Relaxed structures: BaPdSnSi2

One point defect at a time was put into BaPdSnSi2: Pd-on-Si antisite; Si-on-Sn antisite. The perfect cell has 25 atoms. Its lattice was held, and the atoms relaxed.

A neutral Pd-on-Si antisite in BaPdSnSi2 (I4mm), 25-atom cell, relaxed in r2SCAN:
25
Lattice="2.3073 -6.9218 -5.2878 -2.3073 6.9218 -5.2878 6.9218 2.3073 -5.2878" pbc="T T T"
Si 6.94 0.083 -13.166
Si 4.615 2.307 -13.146
Ba 4.613 -0.03 -10.599
Ba 4.616 4.644 -10.599
Sn 2.307 -2.307 -9.455
Sn 6.944 -2.277 -9.394
Sn 2.34 2.275 -9.386
Sn 6.889 2.339 -9.386
Sn 2.285 6.892 -9.394
Pd 4.615 2.307 -7.999
Si 4.596 -2.391 -7.878
Si 0.026 2.316 -7.852
Si 2.346 -0.028 -7.837
Si 6.856 0.039 -7.843
Si 2.373 4.575 -7.843
Pd 0 4.615 -6.96
Pd 4.596 -4.637 -6.929
Pd 4.601 -0.204 -6.878
Pd 0.018 0.023 -6.929
Pd 4.628 4.819 -6.878
Ba 2.334 2.304 -5.291
Ba 6.895 2.311 -5.291
Ba 2.307 -2.307 -5.247
Si 2.281 -0.009 -2.564
Si -0.038 2.335 -2.549

A neutral Pd-on-Si antisite in BaPdSnSi2 (I4mm), 25-atom cell, relaxed in PBEsol:
25
Lattice="2.2834 -6.8502 -5.2169 -2.2834 6.8502 -5.2169 6.8502 2.2834 -5.2169" pbc="T T T"
Si 6.871 0.083 -12.984
Si 4.567 2.283 -12.962
Ba 4.566 -0.034 -10.452
Ba 4.568 4.601 -10.452
Sn 2.283 -2.283 -9.348
Sn 6.872 -2.251 -9.287
Sn 2.327 2.252 -9.298
Sn 6.807 2.314 -9.298
Sn 2.262 6.818 -9.287
Pd 4.567 2.283 -7.877
Si 4.546 -2.367 -7.767
Si 2.325 -0.016 -7.728
Si 6.789 0.05 -7.731
Si 0.034 2.297 -7.747
Si 2.344 4.517 -7.731
Pd 0 4.567 -6.855
Pd 4.548 -4.597 -6.827
Pd 4.557 -0.194 -6.778
Pd 0.019 0.03 -6.827
Pd 4.577 4.761 -6.778
Ba 2.283 -2.283 -5.172
Ba 2.313 2.279 -5.209
Ba 6.82 2.288 -5.209
Si 2.249 -0.014 -2.531
Si -0.041 2.299 -2.511

A neutral Si-on-Sn antisite in BaPdSnSi2 (I4mm), 25-atom cell, relaxed in r2SCAN:
{"group": "I4", "cell": {"a": 10.318, "c": 10.576}, "sites": [["Ba", "2a", 0, 0, 0.986], ["Ba", "8c", 0.1007, 0.7026, 0.501], ["Pd", "2a", 0, 0, 0.6449], ["Pd", "8c", 0.0972, 0.7065, 0.1575], ["Si", "2a", 0, 0, 0.3972], ["Si", "4b", 0, 0.5, 0.2406], ["Si", "8c", 0.0872, 0.1735, 0.2517], ["Si", "8c", 0.0994, 0.2016, 0.7406], ["Sn", "8c", 0.102, 0.6973, 0.8858]]}

A neutral Si-on-Sn antisite in BaPdSnSi2 (I4mm), 25-atom cell, relaxed in PBEsol:
{"group": "I4", "cell": {"a": 10.212, "c": 10.434}, "sites": [["Ba", "2a", 0, 0, 0.9875], ["Ba", "8c", 0.1003, 0.7028, 0.4996], ["Pd", "2a", 0, 0, 0.6429], ["Pd", "8c", 0.0978, 0.7053, 0.1563], ["Si", "2a", 0, 0, 0.3988], ["Si", "4b", 0, 0.5, 0.2401], ["Si", "8c", 0.0888, 0.1772, 0.2515], ["Si", "8c", 0.0992, 0.2008, 0.74], ["Sn", "8c", 0.1019, 0.6977, 0.8892]]}
